Computed properties of TiTaCN (P31m)

TiTaCN was modelled from VTaCN (P31m; itself made from TaN by substitution) by replacing V by Ti.

Structure relaxed by r2SCAN in our DFT code. Also run on that structure: the hybrid HSE06 (our DFT code). Relaxed separately: PBEsol (our DFT code) and the machine-learned potential PET-OMat-S.

Computing times, on virtual CPUs of a shared AMD EPYC server
Method | k-points | One run
r2SCAN (our DFT code) | 8×8×6 | 77 s on 1 CPU
PBEsol (our DFT code) | 8×8×6 | 41 s on 1 CPU
LAK (VASP) | 8×8×6 | not given
HSE06 (our DFT code) | 8×8×6 | 70 s on 8 CPUs
HSEsol (our DFT code) | 8×8×6 | 72 s on 8 CPUs
PET-OMat-S | n/a | under 1 s on 1 CPU
One run is the wall time to compute the 12-atom cell from scratch, at fixed geometry with those k-points, plus any analysis of its bands, orbitals and charges, which differs between methods.

The formation energy's elemental references include diamond-cubic C. HSE06 tends to make a metal's bands too wide and its moments too large, so a GGA is often nearer to measurement. The density of states is a broadened average over interpolated bands, and can be 20% or more from the value at the Fermi level itself.

Formation energy (eV/atom): r2SCAN gives −0.842, PBEsol gives −0.786, PET-OMat-S gives −0.752
Volume per atom (Å³): r2SCAN gives 11.39, PBEsol gives 11.13, PET-OMat-S gives 11.50
Bulk modulus (GPa): PBEsol gives 246, PET-OMat-S gives 226
Density of states within 0.4 eV of E_F (states/eV per atom): r2SCAN gives 0.38, HSE06 gives 0.28, PBEsol gives 0.39

It has no band gap in r2SCAN, and the states at the Fermi level are mainly Ti d and Ta d. It has none in HSE06 or HSEsol either.

At 0 K, PBEsol finds an imaginary vibration in a supercell of 96 atoms, which may only come from too few k-points.

The crystal is trigonal (P31m). Its primitive cell in extended XYZ format, in Å:
12
Lattice="5.1906 0 0 -2.5953 4.4952 0 0 0 5.8593" pbc="T T T"
C 2.191 0 2.971
C 1.5 2.597 2.971
C -1.096 1.898 2.971
N 2.01 0 5.84
N 1.59 2.754 5.84
N -1.005 1.741 5.84
Ti 0 0 2.83
Ti 0 2.997 4.357
Ti 2.595 1.498 4.357
Ta 0 0 0.095
Ta 0 2.997 1.471
Ta 2.595 1.498 1.471